KCrF4 (Fd-3m)

The starting structure is that of RbBiF4 (Fd-3m), with Bi replaced by Cr, and Rb replaced by K.

Method
VASP relaxed the atoms and the lattice in PBE+U, with PBE PAW potentials (F, K_sv, Cr_pv), a 520 eV cutoff, Gaussian smearing of 0.05 eV, U = 3.7 eV on Cr d and 4×4×4 k-points along the computed cell's own vectors. r2SCAN was run once at that geometry, with no U, from the same starting spins. Its potential for Cr has the 3p shell in the core. The spins are collinear and spin–orbit coupling is left out, so no moment has an orbital part. An atom's moment is the part within a sphere round it, so the atoms' moments needn't add up to the cell's. In a test, such moments on V to Ni lay typically 0.2 to 0.4 μB from measured ordered moments. In a test, a search of spin orders like the one below ended with antiparallel spins for three in four known antiferromagnets, and with parallel ones for seven in eight ferromagnets.

Computing times, on virtual CPUs of a shared server
Method | k-points | Work | Runs | Total CPU time
PBE+U (VASP) | 4×4×4 | 1 cell of 24 atoms, relaxed | 4 | 2.1 h
r2SCAN (VASP) | 4×4×4 | 1 cell of 24 atoms, fixed geometry | 1 | 45 min
A total includes any relaxation, mostly from another method's geometry, and further runs for band edges, spin states, other properties or references, whose cells and meshes can differ.

A machine-learned potential finds that the relaxed structure, once disturbed, distorts and gains about 244 meV per atom or more. The PBE+U formation energy is against the pure elements, each relaxed by the same method but with no U on Cr. It includes the fitted corrections of Wang et al. (2021) that the Materials Project uses: −0.462 eV for each F and −1.999 eV for each Cr. In a test on known compounds, such values lay typically 0.05 eV per atom from measured enthalpies, and over 0.18 in one case of ten. It doesn't show whether the crystal is stable against other compounds.

Structure
The crystal is cubic, Fd-3m (No. 227, origin choice 1), with a = 10.856 Å. These and the sites are of the conventional cell, and the computed one has 24 atoms.

Element | Site | Position | Spin moment in PBE+U (μB) | Spin moment in r2SCAN (μB)
F | 48f | 0, 0, 0.2092 | −0.03 | −0.02
F | 8b | 0, 0, 1/2 | 0.00 | −0.01
F | 8a | 0, 0, 0 | 0.10 | 0.12
K | 16d | 0.1250, 0.1250, 0.6250 | 0.00 | 0.00
Cr | 16c | 0.1250, 0.1250, 0.1250 | 2.96 | 2.93

Results
Net spin moment of the 24-atom cell: PBE+U gives 12.00 μB, r2SCAN gives 11.99 μB
Formation energy: PBE+U gives −2.732 eV/atom
Volume: PBE+U gives 13.33 Å³ per atom

In PBE+U the state given has parallel spins, and a gap at the computed k-points. Its spins started with sizes of 4 μB on Cr. The crystal was first relaxed from a start with parallel spins, and two other patterns of signs were then tried at that geometry. The first state is the one given. The nearest other had antiparallel spins that don't cancel, with a net moment of 6.00 μB for this cell, and lay 8 meV per atom of Cr above it. So small a difference leaves the true order open. The relaxation kept the symmetry of the atoms and their starting spins. Any distortions of under 0.02 Å were then averaged out.